MgGa2As2O7 (R32)

MgGa2As2O7 was modelled from CaGa2As2O7 (R32) by replacing Ca by Mg.

The geometry is from HSE06 (our DFT code, 420 eV cutoff) under symmetry constraints. Values from r2SCAN (our DFT code) and the machine-learned potential MACE-MPA-0 follow a separate relaxation.

Computing times, on virtual CPUs of a shared AMD EPYC server
Method | k-points | One run
HSE06 (our DFT code) | 6×6×6 | 69 s on 6 CPUs
HSE06 (VASP) | 3×3×3 | not given
r2SCAN (our DFT code) | 6×6×6 | 63 s on 1 CPU
r2SCAN+D3(BJ)-ATM (our DFT code) | 6×6×6 | 1.7 min on 2 CPUs
TASK (VASP) | 6×6×6 | not given
DD-RSH-CAM (VASP) | 3×3×3 | not given
HSE06+BSE (VASP) | 5×5×5 | not given
MACE-MPA-0 | n/a | under 1 s on 1 CPU
One run is the wall time to compute the 12-atom cell from scratch, at fixed geometry with those k-points, plus any analysis of its bands, orbitals and charges, which differs between methods. One run of DD-RSH-CAM (VASP) leaves out the run for its permittivity. Semilocal runs correct the energies, forces and stresses of HSE06 (VASP) for a coarse k-mesh, and a single run's time leaves them out. The time of a method with +BSE in its name includes its semilocal bands and screening, but not the run whose gap it borrows.

Band gap (eV): HSE06 gives 5.26, r2SCAN gives 4.31
Formation energy (eV/atom): HSE06 gives −1.720, r2SCAN gives −1.822, MACE-MPA-0 gives −1.795
Volume per atom (Å³): HSE06 gives 13.78, r2SCAN gives 13.64, MACE-MPA-0 gives 14.38
Harmonic-mean electron mass (m_e): r2SCAN gives 1.640
Harmonic-mean hole mass (m_e): r2SCAN gives 2.44
Highest TO phonon at Γ (cm⁻¹): MACE-MPA-0 gives 892

In HSE06 the gap is indirect; the conduction edge is mainly Ga s and O s. The hybrid DD-RSH-CAM in the program VASP disagrees on the band gap, giving 6.86 eV. Excitons were added by the Bethe-Salpeter equation (HSE06+BSE, in VASP), on PBEsol bands moved rigidly to the gap of HSE06. In tests, such excitons' binding energies lay up to 35% above those of published calculations. The ions are held still. In a polar crystal their screening weakens the real binding, at times severalfold if it is well under 1 eV. The equation's k-mesh and limited bands can put its refractive index 5% off, or 10% near the absorption edge. HSE06's gap is often 1 to 3 eV too narrow in a wide-gap crystal, and about 1 eV in a thin film, which puts the excitons too low by as much, and an index up to 15% too high. In HSE06+BSE, the lowest direct exciton's binding energy is 0.88 eV, the lowest bright exciton's energy is 4.52 eV and the mean refractive index at 589 nm is 1.98. The binding energy counts from the smallest direct gap, and that exciton is bright.

At 0 K, PBEsol in our DFT code finds it unstable, with imaginary vibration at the zone centre (down to 25i cm⁻¹).

The crystal is trigonal (R32). Its primitive cell in extended XYZ format, in Å:
12
Lattice="-5.0437 0 0 2.5219 -4.368 0 2.5219 1.456 7.5077" pbc="T T T"
O 2.522 -1.456 3.754
O 1.743 -3.027 6.15
O -0.772 -1.344 6.15
O 1.55 0.004 6.15
O 1.55 -2.916 1.358
O -3.3 0.116 1.358
O -0.772 -1.568 1.358
Mg 0 0 0
Ga -2.522 -1.456 1.979
Ga 2.522 -1.456 5.529
As 0 0 5.256
As 0 -2.912 2.251